Relaxed structures: TiC

The crystal structure of TiC was changed from rocksalt to zinc blende, WC type or NiAs type. The composition was held, and the atoms and the lattice relaxed within each structure's symmetry.

TiC (Fm-3m), relaxed in WC (ABINIT):
{"group": "Fm-3m", "cell": {"a": 4.302}, "sites": [["C", "4b", 0, 0, 0.5], ["Ti", "4a", 0, 0, 0]]}

TiC (Fm-3m), relaxed in MS-B86bl (VASP):
{"group": "Fm-3m", "cell": {"a": 4.34}, "sites": [["C", "4b", 0, 0, 0.5], ["Ti", "4a", 0, 0, 0]]}

TiC (Fm-3m), relaxed in BLYP (SIESTA):
{"group": "Fm-3m", "cell": {"a": 4.393}, "sites": [["C", "4b", 0, 0, 0.5], ["Ti", "4a", 0, 0, 0]]}

TiC (F-43m), relaxed in r2SCAN (VASP):
{"group": "F-43m", "cell": {"a": 4.722}, "sites": [["C", "4d", 0.25, 0.25, 0.75], ["Ti", "4a", 0, 0, 0]]}

TiC (F-43m), relaxed in WC (ABINIT):
{"group": "F-43m", "cell": {"a": 4.691}, "sites": [["C", "4d", 0.25, 0.25, 0.75], ["Ti", "4a", 0, 0, 0]]}

TiC (F-43m), relaxed in MS-B86bl (VASP):
{"group": "F-43m", "cell": {"a": 4.74}, "sites": [["C", "4d", 0.25, 0.25, 0.75], ["Ti", "4a", 0, 0, 0]]}

TiC (P-6m2), unstable to distortion according to a learned potential, relaxed in MS-B86bl (VASP):
{"group": "P-6m2", "cell": {"a": 3.057, "c": 2.689}, "sites": [["C", "1d", "1/3", "2/3", 0.5], ["Ti", "1a", 0, 0, 0]]}

TiC (P63/mmc), relaxed in r2SCAN (VASP):
{"group": "P6_3/mmc", "cell": {"a": 3.044, "c": 5.366}, "sites": [["C", "2c", "1/3", "2/3", 0.25], ["Ti", "2a", 0, 0, 0]]}

TiC (P63/mmc), relaxed in PBEsol (VASP):
{"group": "P6_3/mmc", "cell": {"a": 3.012, "c": 5.345}, "sites": [["C", "2c", "1/3", "2/3", 0.25], ["Ti", "2a", 0, 0, 0]]}

TiC (P63/mmc), relaxed in WC (ABINIT):
{"group": "P6_3/mmc", "cell": {"a": 3.017, "c": 5.35}, "sites": [["C", "2c", "1/3", "2/3", 0.25], ["Ti", "2a", 0, 0, 0]]}

TiC (P63/mmc), relaxed in MS-B86bl (VASP):
{"group": "P6_3/mmc", "cell": {"a": 3.049, "c": 5.385}, "sites": [["C", "2c", "1/3", "2/3", 0.25], ["Ti", "2a", 0, 0, 0]]}
